Computed properties of Li2NaZnF6 (Fm-3m)

Li2NaZnF6 was built from K2NaZnF6 (Fm-3m) by replacing K by Li.

r2SCAN: meta-GGA DFT (our DFT code), gave the structure
HSE06: hybrid DFT (our DFT code), relaxed for itself
PBEsol: plane-wave DFT (our DFT code), relaxed for itself
SevenNet-0: machine-learned potential, relaxed for itself

Computing times, on virtual CPUs of a shared AMD EPYC server
Method | k-points | One run
r2SCAN (our DFT code) | 7×7×7 | 23 s on 1 CPU
PBEsol (our DFT code) | 7×7×7 | 20 s on 1 CPU
rMS-RPBEl (VASP) | 7×7×7 | not given
r2SCAN+SOC (our DFT code) | 7×7×7 | 28 s on 1 CPU
HSE06 (our DFT code) | 7×7×7 | 56 s on 6 CPUs
SevenNet-0 | n/a | under 1 s on 1 CPU
One run is the wall time to compute the 10-atom cell from scratch, at fixed geometry with those k-points, plus any analysis of its bands, orbitals and charges, which differs between methods.

A machine-learned potential finds that this structure, once disturbed, distorts and gains at least 248 meV per atom. HSE06 tends to make a metal's bands too wide and its moments too large, so a GGA is often nearer to measurement. The density of states is a broadened average over interpolated bands, and can be 20% or more from the value at the Fermi level itself. A review of the runs doubts the density of states, as the average over energy may be far from the value at the Fermi level itself, and can even change the other way.

The crystal is cubic (Fm-3m). Its primitive cell in fractional coordinates:
a, b, c = 5.676, 5.676, 5.676 Å; α, β, γ = 60°, 60°, 60°
F 0.7371 0.2629 0.2629
F 0.2629 0.7371 0.7371
F 0.2629 0.7371 0.2629
F 0.7371 0.2629 0.7371
F 0.2629 0.2629 0.7371
F 0.7371 0.7371 0.2629
Na 0 0 0
Li 0.25 0.25 0.25
Li 0.75 0.75 0.75
Zn 0.5 0.5 0.5

Formation energy (eV/atom): r2SCAN gives −2.338, HSE06 gives −2.119, PBEsol gives −2.140, SevenNet-0 gives −2.156
Volume per atom (Å³): r2SCAN gives 12.93, HSE06 gives 13.26, PBEsol gives 13.05, SevenNet-0 gives 13.50
Density of states at E_F (states/eV per atom): r2SCAN gives 0.83, HSE06 gives 0.78, PBEsol gives 0.82
Highest phonon at Γ (cm⁻¹): r2SCAN gives 543, HSE06 gives 518, PBEsol gives 527, SevenNet-0 gives 501

It has no band gap in r2SCAN, and the states at the Fermi level are mainly F p and Zn d. It has none in HSE06 either.

At 0 K, r2SCAN finds it unstable, with imaginary vibration at the zone centre (down to 227i cm⁻¹).